Relaxed structures: GeSi4

The amount of Ga in GeSi4 was varied, by putting it in place of one Ge atom (site 1 of 2) in cells of 30 and 20 atoms. In each cell the atoms and the lattice relaxed.

GeSi4 (R3m), relaxed in PBEsol (VASP):
{"group": "R3m", "cell": {"a": 3.873, "c": 47.405}, "sites": [["Ge", "3a", 0, 0, 0.1505], ["Ge", "3a", 0, 0, 0.7495], ["Si", "3a", 0, 0, 0.1], ["Si", "3a", 0, 0, 0.2996], ["Si", "3a", 0, 0, 0.3493], ["Si", "3a", 0, 0, 0.5012], ["Si", "3a", 0, 0, 0.5507], ["Si", "3a", 0, 0, 0.6988], ["Si", "3a", 0, 0, 0.9003], ["Si", "3a", 0, 0, 0.95]]}

Ga substituting for Ge (site 1 of 2) in GeSi4 (R3m), 16.7% Ga, relaxed in PBEsol (VASP):
30
Lattice="-5.8058 -3.352 0.0009 5.8041 -3.349 -0.0004 1.9334 1.1163 15.8374" pbc="T T T"
Si -0.001 -4.471 0.752
Si -1.931 -1.115 0.758
Si 1.932 -1.114 0.751
Si -3.865 -2.231 1.522
Si 0.001 -2.24 1.522
Si 3.864 -2.228 1.522
Ge -3.876 -2.238 3.924
Ge 0 -2.228 3.925
Ge 3.874 -2.235 3.924
Si -1.935 -3.35 4.761
Si 1.935 -3.35 4.76
Si 0.001 0.001 4.76
Ga -0.003 -0.002 7.134
Ge -1.939 -3.353 7.164
Ge 1.931 -3.352 7.163
Si -0.001 -4.479 7.983
Si -1.924 -1.111 7.983
Si 1.925 -1.11 7.983
Si -0.004 -4.457 10.33
Si -1.947 -1.124 10.33
Si 1.942 -1.124 10.329
Si -3.879 -2.239 11.105
Si -0.003 -2.228 11.108
Si 3.874 -2.237 11.107
Si -3.876 -2.238 13.46
Si -0.003 -2.232 13.465
Si 3.87 -2.235 13.465
Si -1.939 -3.351 14.231
Si 1.932 -3.353 14.231
Si 0 0 14.24

Ga substituting for Ge (site 1 of 2) in GeSi4 (R3m), 25% Ga, relaxed in PBEsol (VASP):
20
Lattice="3.865 0 0 -1.9325 -3.3472 0 -1.9325 1.1157 -31.7975" pbc="T T T"
Si 0 0 -31.086
Si -1.933 -1.116 -30.313
Ge -1.933 -1.116 -27.913
Si 0 -2.231 -27.055
Ga 0 -2.231 -24.659
Si 0 0 -23.71
Si 0 0 -21.378
Si -1.933 -1.116 -20.594
Si -1.933 -1.116 -18.237
Si 0 -2.231 -17.465
Si 0 -2.231 -15.108
Si 0 0 -14.339
Ge 0 0 -11.937
Si 1.933 -1.116 -11.116
Ge 1.933 -1.116 -8.723
Si 0 -2.231 -7.899
Si 0 -2.231 -5.55
Si 0 0 -4.776
Si 0 0 -2.42
Si 1.933 -1.116 -1.645
